Relaxed structures: B5N3P2

One point defect at a time was put into B5N3P2: P-on-B antisite (site 3 of 5); P-on-N antisite (site 1 of 3); N vacancy (site 3 of 3). The perfect cell has 40 atoms. Its lattice was held, and the atoms relaxed.

B5N3P2 (R3m), relaxed in r2SCAN:
{"group": "R3m", "cell": {"a": 2.835, "c": 35.168}, "sites": [["B", "3a", 0, 0, 0.2076], ["B", "3a", 0, 0, 0.4035], ["B", "3a", 0, 0, 0.5993], ["B", "3a", 0, 0, 0.7957], ["B", "3a", 0, 0, 0.9916], ["N", "3a", 0, 0, 0.5552], ["N", "3a", 0, 0, 0.7509], ["N", "3a", 0, 0, 0.9468], ["P", "3a", 0, 0, 0.1518], ["P", "3a", 0, 0, 0.3476]]}

B5N3P2 (R3m), relaxed in PBEsol:
{"group": "R3m", "cell": {"a": 2.818, "c": 35.189}, "sites": [["B", "3a", 0, 0, 0.0089], ["B", "3a", 0, 0, 0.2046], ["B", "3a", 0, 0, 0.4007], ["B", "3a", 0, 0, 0.5962], ["B", "3a", 0, 0, 0.7921], ["N", "3a", 0, 0, 0.0533], ["N", "3a", 0, 0, 0.2491], ["N", "3a", 0, 0, 0.4448], ["P", "3a", 0, 0, 0.6521], ["P", "3a", 0, 0, 0.848]]}

A neutral P-on-B antisite (site 3 of 5) in B5N3P2 (R3m), 40-atom cell, relaxed in r2SCAN (doubtful: the result may have an error that comes from the set-up or the analysis):
{"group": "R3m", "cell": {"a": 5.67, "c": 35.168}, "sites": [["B", "3a", 0, 0, 0.0105], ["B", "3a", 0, 0, 0.399], ["B", "3a", 0, 0, 0.5967], ["B", "3a", 0, 0, 0.7918], ["B", "9b", 0, 0.5, 0.2045], ["B", "9b", 0.0014, 0.5007, 0.4003], ["B", "9b", 0.0112, 0.5056, 0.599], ["B", "9b", 0.1674, 0.3349, 0.3414], ["B", "9b", 0.1693, 0.3385, 0.1235], ["N", "3a", 0, 0, 0.0542], ["N", "3a", 0, 0, 0.2582], ["N", "3a", 0, 0, 0.4419], ["N", "9b", 0.0003, 0.5002, 0.2495], ["N", "9b", 0.0027, 0.5014, 0.4441], ["N", "9b", 0.1674, 0.3348, 0.3858], ["P", "3a", 0, 0, 0.2076], ["P", "3a", 0, 0, 0.6519], ["P", "3a", 0, 0, 0.848], ["P", "9b", 0.0055, 0.5028, 0.6534], ["P", "9b", 0.1761, 0.3523, 0.1784]]}

A neutral P-on-B antisite (site 3 of 5) in B5N3P2 (R3m), 40-atom cell, relaxed in PBEsol (doubtful: the result may have an error that comes from the set-up or the analysis):
{"group": "R3m", "cell": {"a": 5.636, "c": 35.189}, "sites": [["B", "3a", 0, 0, 0.2084], ["B", "3a", 0, 0, 0.4032], ["B", "3a", 0, 0, 0.6009], ["B", "3a", 0, 0, 0.9896], ["B", "9b", 0.0015, 0.5008, 0.9913], ["B", "9b", 0.0023, 0.5012, 0.7944], ["B", "9b", 0.003, 0.5015, 0.21], ["B", "9b", 0.1672, 0.3344, 0.9331], ["B", "9b", 0.1716, 0.3432, 0.7348], ["N", "3a", 0, 0, 0.5578], ["N", "3a", 0, 0, 0.744], ["N", "3a", 0, 0, 0.946], ["N", "9b", 0.0005, 0.5002, 0.7499], ["N", "9b", 0.0013, 0.5006, 0.9473], ["N", "9b", 0.1675, 0.335, 0.8892], ["P", "3a", 0, 0, 0.1522], ["P", "3a", 0, 0, 0.3481], ["P", "3a", 0, 0, 0.7943], ["P", "9b", 0.0296, 0.5148, 0.155], ["P", "9b", 0.1686, 0.3372, 0.6802]]}

A neutral P-on-N antisite (site 1 of 3) in B5N3P2 (R3m), 40-atom cell, relaxed in r2SCAN:
{"group": "R3m", "cell": {"a": 5.67, "c": 35.168}, "sites": [["B", "3a", 0, 0, 0.0111], ["B", "3a", 0, 0, 0.1961], ["B", "3a", 0, 0, 0.3999], ["B", "3a", 0, 0, 0.5973], ["B", "3a", 0, 0, 0.7925], ["B", "9b", 0.0005, 0.5002, 0.4011], ["B", "9b", 0.0321, 0.516, 0.598], ["B", "9b", 0.1668, 0.3336, 0.3416], ["B", "9b", 0.1672, 0.3343, 0.538], ["B", "9b", 0.1706, 0.3411, 0.125], ["N", "3a", 0, 0, 0.0548], ["N", "3a", 0, 0, 0.4434], ["N", "9b", 0.0029, 0.5015, 0.445], ["N", "9b", 0.1668, 0.3337, 0.3864], ["N", "9b", 0.1696, 0.3391, 0.583], ["P", "3a", 0, 0, 0.2486], ["P", "3a", 0, 0, 0.6525], ["P", "3a", 0, 0, 0.8484], ["P", "9b", 0.007, 0.5035, 0.6534], ["P", "9b", 0.1717, 0.3434, 0.1802]]}

A neutral P-on-N antisite (site 1 of 3) in B5N3P2 (R3m), 40-atom cell, relaxed in PBEsol:
{"group": "R3m", "cell": {"a": 5.636, "c": 35.189}, "sites": [["B", "3a", 0, 0, 0.2077], ["B", "3a", 0, 0, 0.403], ["B", "3a", 0, 0, 0.6002], ["B", "3a", 0, 0, 0.804], ["B", "3a", 0, 0, 0.9885], ["B", "9b", 0.0003, 0.5002, 0.9912], ["B", "9b", 0.001, 0.5005, 0.7949], ["B", "9b", 0.0077, 0.5038, 0.2086], ["B", "9b", 0.1669, 0.3339, 0.9323], ["B", "9b", 0.1833, 0.3666, 0.7354], ["N", "3a", 0, 0, 0.5567], ["N", "3a", 0, 0, 0.945], ["N", "9b", 0.0004, 0.5002, 0.9468], ["N", "9b", 0.0053, 0.5026, 0.7502], ["N", "9b", 0.1681, 0.3361, 0.8883], ["P", "3a", 0, 0, 0.1518], ["P", "3a", 0, 0, 0.3478], ["P", "3a", 0, 0, 0.7516], ["P", "9b", 0.0116, 0.5058, 0.1533], ["P", "9b", 0.1701, 0.3403, 0.6802]]}

A neutral N vacancy (site 3 of 3) in B5N3P2 (R3m), 40-atom cell, relaxed in r2SCAN:
{"group": "R3m", "cell": {"a": 5.67, "c": 35.168}, "sites": [["B", "3a", 0, 0, 0.0538], ["B", "3a", 0, 0, 0.2034], ["B", "3a", 0, 0, 0.3993], ["B", "3a", 0, 0, 0.5956], ["B", "3a", 0, 0, 0.791], ["B", "9b", 0.0005, 0.5002, 0.2037], ["B", "9b", 0.0015, 0.5008, 0.7903], ["B", "9b", 0.0072, 0.5036, 0.3981], ["B", "9b", 0.1673, 0.3345, 0.9289], ["B", "9b", 0.1677, 0.3354, 0.342], ["N", "3a", 0, 0, 0.2478], ["N", "3a", 0, 0, 0.4433], ["N", "9b", 0.0007, 0.5004, 0.248], ["N", "9b", 0.0014, 0.5007, 0.4439], ["N", "9b", 0.1687, 0.3375, 0.3853], ["P", "3a", 0, 0, 0.6514], ["P", "3a", 0, 0, 0.8469], ["P", "9b", 0.0164, 0.5082, 0.6515], ["P", "9b", 0.1669, 0.3338, 0.1799]]}

A neutral N vacancy (site 3 of 3) in B5N3P2 (R3m), 40-atom cell, relaxed in PBEsol:
{"group": "R3m", "cell": {"a": 5.636, "c": 35.189}, "sites": [["B", "3a", 0, 0, 0.2094], ["B", "3a", 0, 0, 0.4045], ["B", "3a", 0, 0, 0.6008], ["B", "3a", 0, 0, 0.7961], ["B", "3a", 0, 0, 0.9474], ["B", "9b", 0.0007, 0.5003, 0.4044], ["B", "9b", 0.0012, 0.5006, 0.9911], ["B", "9b", 0.1669, 0.3337, 0.1293], ["B", "9b", 0.1676, 0.3352, 0.5434], ["B", "9b", 0.1707, 0.3415, 0.9354], ["N", "3a", 0, 0, 0.5567], ["N", "3a", 0, 0, 0.7518], ["N", "9b", 0.0041, 0.502, 0.9479], ["N", "9b", 0.1669, 0.3338, 0.0851], ["N", "9b", 0.1671, 0.3341, 0.8896], ["P", "3a", 0, 0, 0.1533], ["P", "3a", 0, 0, 0.3487], ["P", "9b", 0.0002, 0.5001, 0.1536], ["P", "9b", 0.1774, 0.3547, 0.6816]]}
